Relaxed structures: MoTe2

The amount of In in MoTe2 was varied, by putting it in place of one Mo atom in cells of 24 and 12 atoms. In each cell the atoms and the lattice relaxed.

In substituting for Mo in MoTe2 (P63/mmc), 12.5% In, spin-polarized, relaxed in rev-vdW-DF2 (VASP):
24
Lattice="7.1001 0.001 -0.0031 -3.5492 6.1493 -0.0033 -0.0066 -0.0119 14.4774" pbc="T T T"
Te 2.087 0.842 1.285
Te -0.094 4.23 1.742
Te 5.245 1.13 1.813
Te 3.54 4.102 1.947
Mo 3.235 1.811 3.613
In 0.294 1.876 3.615
Mo 1.662 5.18 3.612
Mo -1.731 5.507 3.613
Te 3.537 4.097 5.276
Te -0.139 4.107 5.418
Te 5.161 1.03 5.482
Te 2.083 0.836 5.945
Te -0.011 2.04 9.045
Te 1.753 5.121 9.016
Te 3.545 2.057 9.055
Te -1.796 5.101 9.053
Mo 1.767 1.015 10.853
Mo 5.316 1.009 10.852
Mo -0.002 4.094 10.852
Mo 3.514 4.107 10.85
Te -1.795 5.104 12.648
Te -0.01 2.043 12.662
Te 3.547 2.058 12.651
Te 1.756 5.125 12.684

In substituting for Mo in MoTe2 (P63/mmc), 25% In, relaxed in rev-vdW-DF2 (VASP):
12
Lattice="3.5434 0 0 -1.7717 3.0687 0 0 0 29.2257" pbc="T T T"
Te 1.772 1.023 1.289
In 0 2.046 3.653
Te 1.772 1.023 6.017
Te 0 2.046 9.439
Mo 1.772 1.023 11.249
Te 0 2.046 13.062
Te 1.772 1.023 16.454
Mo 0 2.046 18.266
Te 1.772 1.023 20.078
Te 0 2.046 23.47
Mo 1.772 1.023 25.283
Te 0 2.046 27.093
